Relaxed structures: In4AlAs5

One point defect at a time was put into In4AlAs5: As vacancy (site 1 of 5); As vacancy (site 4 of 5). The perfect cell has 30 atoms. Its lattice was held, and the atoms relaxed.

In4AlAs5 (Cm), relaxed in PBE (VASP):
{"group": "Cm", "cell": {"a": 7.47, "b": 4.313, "c": 17.776, "beta": 98.05}, "sites": [["Al", "2a", 0.4498, 0, 0.35], ["As", "2a", 0.0018, 0, 0.0051], ["As", "2a", 0.1002, 0.5, 0.8006], ["As", "2a", 0.1989, 0, 0.596], ["As", "2a", 0.2965, 0.5, 0.39], ["As", "2a", 0.403, 0, 0.2094], ["In", "2a", 0.0522, 0, 0.1567], ["In", "2a", 0.1508, 0.5, 0.9522], ["In", "2a", 0.2491, 0, 0.7474], ["In", "2a", 0.3477, 0.5, 0.5426]]}

A neutral As vacancy (site 1 of 5) in In4AlAs5 (Cm), 30-atom cell, relaxed in PBE (VASP):
29
Lattice="6.469 -3.7349 0 6.469 3.7349 0 -2.1563 1.245 17.6008" pbc="T T T"
As 4.344 -0.002 0.011
As 8.643 -0.026 0.011
In -0.024 0.014 2.583
In 4.296 0.016 2.658
In 8.603 0.006 2.658
As 2.128 -1.228 3.587
As 6.448 -1.246 3.6
As 4.303 2.509 3.6
Al 6.461 -1.27 6.103
Al 2.128 -1.228 6.095
Al 4.33 2.51 6.103
As 4.295 -2.479 6.847
As 6.462 1.232 6.831
As 2.164 1.257 6.831
In 4.298 -2.481 9.575
In 6.462 1.243 9.553
In 2.154 1.252 9.553
As 0 0 10.498
As 4.305 0.015 10.521
As 8.609 -0.001 10.521
In 0.002 -0.001 13.206
In 4.298 -0.019 13.232
In 8.635 0.022 13.232
As 2.166 -1.251 14.22
As 6.453 -1.26 14.17
As 4.318 2.512 14.17
In 6.239 -1.434 16.896
In 4.361 2.783 16.896
In 2.5 -1.443 16.964

A neutral As vacancy (site 4 of 5) in In4AlAs5 (Cm), 30-atom cell, spin-polarized, relaxed in PBE (VASP):
29
Lattice="6.469 -3.7349 0 6.469 3.7349 0 -2.1563 1.245 17.6008" pbc="T T T"
As 6.461 -3.717 0.149
As 4.293 -0.002 0.149
As 8.618 0.004 0.061
In 8.535 0.052 2.739
In 4.209 -0.03 2.849
In -0.026 0.105 2.849
As 4.256 2.522 3.671
As 6.415 -1.138 3.861
As 8.506 2.483 3.861
Al 3.713 2.836 6.008
Al 6.421 -1.262 6.37
Al 2.148 -1.195 6.37
As 4.261 -2.436 7.015
As 2.084 1.263 7.015
In 6.742 1.087 8.744
In 2.288 1.181 9.737
In 10.903 1.163 9.737
As 4.615 0.025 10.34
As 6.598 3.46 10.34
As 8.622 0.002 10.448
In 4.431 0.008 13.049
In 6.521 3.629 13.049
In 8.628 -0.002 13.136
As 6.507 -1.329 14.045
As 2.248 -1.236 14.045
As 4.336 2.477 14.067
In 6.46 -1.27 16.738
In 2.174 -1.224 16.738
In 4.289 2.503 16.765
